Computed properties of SrOsO3 (C2/m)

The starting structure is a calculated one from the Alexandria database (agm003269948).

How was it computed?
Our DFT code relaxed the cell in r2SCAN, with our DFT code's soft PAW datasets, plane waves to 500 eV, Gaussian smearing of 0.1 eV. A copy was also relaxed with PBEsol (our DFT code) and the machine-learned potential MACE-MPA-0.

Computing times, on virtual CPUs of a shared AMD EPYC server
Method | k-points | One run
r2SCAN (our DFT code) | 6×6×8 | 1.7 min on 1 CPU
r2SCAN (VASP) | 6×6×8 | not given
PBEsol (our DFT code) | 6×6×8 | 68 s on 1 CPU
MS-B86bl (VASP) | 6×6×8 | not given
r2SCAN+rVV10 (our DFT code) | 6×6×8 | 66 s on 1 CPU
HSE06 (our DFT code) | 6×6×8 | 2.4 min on 6 CPUs
MACE-MPA-0 | n/a | under 1 s on 1 CPU
One run is the wall time to compute the 10-atom cell from scratch, at fixed geometry with those k-points, plus any analysis of its bands, orbitals and charges, which differs between methods.

The density of states is a broadened average over interpolated bands, and can be 20% or more from the value at the Fermi level itself.

Where are the atoms?
data_SrOsO3
_symmetry_space_group_name_H-M 'C2/m'
_symmetry_Int_Tables_number 12
_cell_length_a 12.918
_cell_length_b 5.749
_cell_length_c 4.234
_cell_angle_alpha 90
_cell_angle_beta 103.31
_cell_angle_gamma 90
loop_
_atom_site_label
_atom_site_fract_x
_atom_site_fract_y
_atom_site_fract_z
O1 0 0.2852 0
O2 0.3398 0.2322 0.3079
Sr1 0.1634 0 0.2041
Os1 0.4373 0 0.2756

What does the calculation predict?
Property | Method and value
Formation energy (eV/atom) | r2SCAN gives −1.980, PBEsol gives −1.860, MACE-MPA-0 gives −2.007
Volume per atom (Å³) | r2SCAN gives 15.30, PBEsol gives 15.06, MACE-MPA-0 gives 15.80
Bulk modulus (GPa) | PBEsol gives 93, MACE-MPA-0 gives 82
Density of states at E_F (states/eV per atom) | r2SCAN gives 0.27, PBEsol gives 0.31
Shear modulus (GPa) | PBEsol gives 41, MACE-MPA-0 gives 38
Debye temperature from elasticity (K) | PBEsol gives 322, MACE-MPA-0 gives 313

It has no band gap in r2SCAN, and the states at the Fermi level are mainly Os d and O p.

What is known of its stability?
At 0 K, PBEsol finds no imaginary vibration at the zone centre.